Relaxed structures: MoReS4

Hydrostatic pressure was applied to MoReS4. The atoms and the lattice relaxed at each pressure.

MoReS4 (P-3m1), unstable to distortion according to a learned potential, relaxed in r2SCAN+D3(BJ) (VASP):
{"group": "P-3m1", "cell": {"a": 3.188, "c": 24.228}, "sites": [["Mo", "2d", "1/3", "2/3", 0.1268], ["Re", "2d", "1/3", "2/3", 0.6227], ["S", "2d", "1/3", "2/3", 0.3152], ["S", "2d", "1/3", "2/3", 0.4406], ["S", "2d", "1/3", "2/3", 0.8093], ["S", "2d", "1/3", "2/3", 0.9371]]}

MoReS4 (P-3m1), unstable to distortion according to a learned potential, relaxed in rev-vdW-DF2 (VASP):
{"group": "P-3m1", "cell": {"a": 3.172, "c": 24.317}, "sites": [["Mo", "2d", "1/3", "2/3", 0.1266], ["Re", "2d", "1/3", "2/3", 0.6232], ["S", "2d", "1/3", "2/3", 0.3135], ["S", "2d", "1/3", "2/3", 0.4417], ["S", "2d", "1/3", "2/3", 0.8089], ["S", "2d", "1/3", "2/3", 0.9379]]}

MoReS4 (P-3m1), at 0.5 GPa, relaxed in r2SCAN+D3(BJ) (VASP):
{"group": "P-3m1", "cell": {"a": 3.182, "c": 24.067}, "sites": [["Mo", "2d", "1/3", "2/3", 0.1267], ["Re", "2d", "1/3", "2/3", 0.6229], ["S", "2d", "1/3", "2/3", 0.3145], ["S", "2d", "1/3", "2/3", 0.4409], ["S", "2d", "1/3", "2/3", 0.8089], ["S", "2d", "1/3", "2/3", 0.9377]]}

MoReS4 (P-3m1), at 0.5 GPa, relaxed in rev-vdW-DF2 (VASP):
{"group": "P-3m1", "cell": {"a": 3.166, "c": 24.159}, "sites": [["Mo", "2d", "1/3", "2/3", 0.1265], ["Re", "2d", "1/3", "2/3", 0.6235], ["S", "2d", "1/3", "2/3", 0.3127], ["S", "2d", "1/3", "2/3", 0.442], ["S", "2d", "1/3", "2/3", 0.8085], ["S", "2d", "1/3", "2/3", 0.9385]]}

MoReS4 (P-3m1), at 1 GPa, relaxed in r2SCAN+D3(BJ) (VASP):
{"group": "P-3m1", "cell": {"a": 3.176, "c": 23.928}, "sites": [["Mo", "2d", "1/3", "2/3", 0.1266], ["Re", "2d", "1/3", "2/3", 0.623], ["S", "2d", "1/3", "2/3", 0.3139], ["S", "2d", "1/3", "2/3", 0.4413], ["S", "2d", "1/3", "2/3", 0.8086], ["S", "2d", "1/3", "2/3", 0.9382]]}

MoReS4 (P-3m1), at 1 GPa, relaxed in rev-vdW-DF2 (VASP):
{"group": "P-3m1", "cell": {"a": 3.16, "c": 24.02}, "sites": [["Mo", "2d", "1/3", "2/3", 0.1264], ["Re", "2d", "1/3", "2/3", 0.6236], ["S", "2d", "1/3", "2/3", 0.3121], ["S", "2d", "1/3", "2/3", 0.4423], ["S", "2d", "1/3", "2/3", 0.8082], ["S", "2d", "1/3", "2/3", 0.939]]}

MoReS4 (P-3m1), at 1.5 GPa, relaxed in r2SCAN+D3(BJ) (VASP):
{"group": "P-3m1", "cell": {"a": 3.17, "c": 23.805}, "sites": [["Mo", "2d", "1/3", "2/3", 0.1265], ["Re", "2d", "1/3", "2/3", 0.6232], ["S", "2d", "1/3", "2/3", 0.3133], ["S", "2d", "1/3", "2/3", 0.4416], ["S", "2d", "1/3", "2/3", 0.8083], ["S", "2d", "1/3", "2/3", 0.9386]]}

MoReS4 (P-3m1), at 1.5 GPa, relaxed in rev-vdW-DF2 (VASP):
{"group": "P-3m1", "cell": {"a": 3.154, "c": 23.899}, "sites": [["Mo", "2d", "1/3", "2/3", 0.1262], ["Re", "2d", "1/3", "2/3", 0.6238], ["S", "2d", "1/3", "2/3", 0.3114], ["S", "2d", "1/3", "2/3", 0.4426], ["S", "2d", "1/3", "2/3", 0.808], ["S", "2d", "1/3", "2/3", 0.9395]]}
